Relaxed structures: Ba2SnTiO6

In Ba2SnTiO6, a fraction x of the Ba atoms was replaced by Sr. Every composition used one cell of 10 atoms with 2 of these sites, and the atoms and the lattice relaxed.

Sr2SnTiO6 (Fm-3m), unstable to distortion according to a learned potential, relaxed in PBEsol (VASP):
{"group": "Fm-3m", "cell": {"a": 7.961}, "sites": [["O", "24e", 0, 0, 0.2439], ["Sn", "4b", 0, 0, 0.5], ["Sr", "8c", 0.25, 0.25, 0.25], ["Ti", "4a", 0, 0, 0]]}
